Relaxed structures: SrO

In SrO, every Sr atom was replaced by Mg, Ca or Cd. Each began in the structure of SrO, and the atoms and the lattice relaxed within its symmetry.

SrO (Fm-3m), relaxed in revPBE+D3(BJ) (Quantum ESPRESSO):
{"group": "Fm-3m", "cell": {"a": 5.153}, "sites": [["O", "4a", 0, 0, 0], ["Sr", "4b", 0, 0, 0.5]]}

CaO (Fm-3m), relaxed in optB88-vdW (SIESTA):
{"group": "Fm-3m", "cell": {"a": 4.817}, "sites": [["Ca", "4b", 0, 0, 0.5], ["O", "4a", 0, 0, 0]]}

CdO (Fm-3m), relaxed in revPBE+D3(BJ) (Quantum ESPRESSO):
{"group": "Fm-3m", "cell": {"a": 4.737}, "sites": [["Cd", "4b", 0, 0, 0.5], ["O", "4a", 0, 0, 0]]}

CaO (Fm-3m), held on the lattice of SrO, relaxed in r2SCAN (VASP):
{"group": "Fm-3m", "cell": {"a": 5.169}, "sites": [["Ca", "4b", 0, 0, 0.5], ["O", "4a", 0, 0, 0]]}

CaO (Fm-3m), held on the lattice of SrO, relaxed in revPBE+D3(BJ) (Quantum ESPRESSO):
{"group": "Fm-3m", "cell": {"a": 5.153}, "sites": [["Ca", "4b", 0, 0, 0.5], ["O", "4a", 0, 0, 0]]}

CaO (Fm-3m), held on the lattice of SrO, relaxed in r2SCAN+D3(BJ) (GPAW):
{"group": "Fm-3m", "cell": {"a": 5.15}, "sites": [["Ca", "4b", 0, 0, 0.5], ["O", "4a", 0, 0, 0]]}

CaO (Fm-3m), held on the lattice of SrO, relaxed in optB88-vdW (SIESTA):
{"group": "Fm-3m", "cell": {"a": 5.177}, "sites": [["Ca", "4b", 0, 0, 0.5], ["O", "4a", 0, 0, 0]]}
